Crystal record: Tl2AlInSe4 (I-42m)

Tl2AlInSe4 was built from TlInSe2 (I4/mcm) by replacing 50% of the In by Al in an ordered pattern.

How was it computed?
Structure relaxed by PBEsol in the program GPAW. Also run on that structure: G0W0@PBEsol (VASP). Relaxed separately: the machine-learned potential PET-OMAD-S and r2SCAN (VASP).

Computing times, on virtual CPUs of a shared server
Method | k-points | One run
PBEsol (GPAW) | 5×5×5 | 1.7 min on 2 CPUs
r2SCAN (VASP) | 5×5×5 | not given
HSE03 (VASP) | 3×3×3 | not given
G0W0@PBEsol (VASP) | 2×2×2 | not given
PET-OMAD-S | n/a | under 1 s on 1 CPU
One run is the wall time to compute the 8-atom cell from scratch, at fixed geometry with those k-points, plus any analysis of its bands, orbitals and charges, which differs between methods.

The G0W0@PBEsol gap is rough, as its k-mesh is coarse. Spin-orbit coupling is left out of the properties listed below, though the crystal holds Tl.

Where are the atoms?
The crystal is tetragonal (I-42m). Its primitive cell in POSCAR format:
Tl2AlInSe4
1.0
-3.9882 3.9882 3.2865
3.9882 -3.9882 3.2865
3.9882 3.9882 -3.2865
Se Al In Tl
4 1 1 2
Direct
0.6486 0.8104 0.5
0.8514 0.3514 0.1619
0.3104 0.1486 0.5
0.1896 0.6896 0.8381
0.25 0.75 0.5
0.75 0.25 0.5
0.75 0.75 0
0.25 0.25 0

Al has 4 Se at 2.43 Å; In has 4 Se at 2.61 Å.

What does the calculation predict?
Band gap (eV): PBEsol gives 0.38, G0W0@PBEsol gives 1.15, r2SCAN gives 1.05
Formation energy (eV/atom): PBEsol gives −0.591, PET-OMAD-S gives −0.597
Volume per atom (Å³): PBEsol gives 26.14, PET-OMAD-S gives 26.26, r2SCAN gives 27.80
Bulk modulus (GPa): PBEsol gives 32, PET-OMAD-S gives 30
Harmonic-mean electron mass (m_e): PBEsol gives 0.326
Harmonic-mean hole mass (m_e): PBEsol gives 0.45

In PBEsol the gap is direct; the valence edge is mainly Se p and Tl s; the conduction edge is mainly Tl p.

What is known of its stability?
At 0 K, PBEsol finds no imaginary vibration at the zone centre.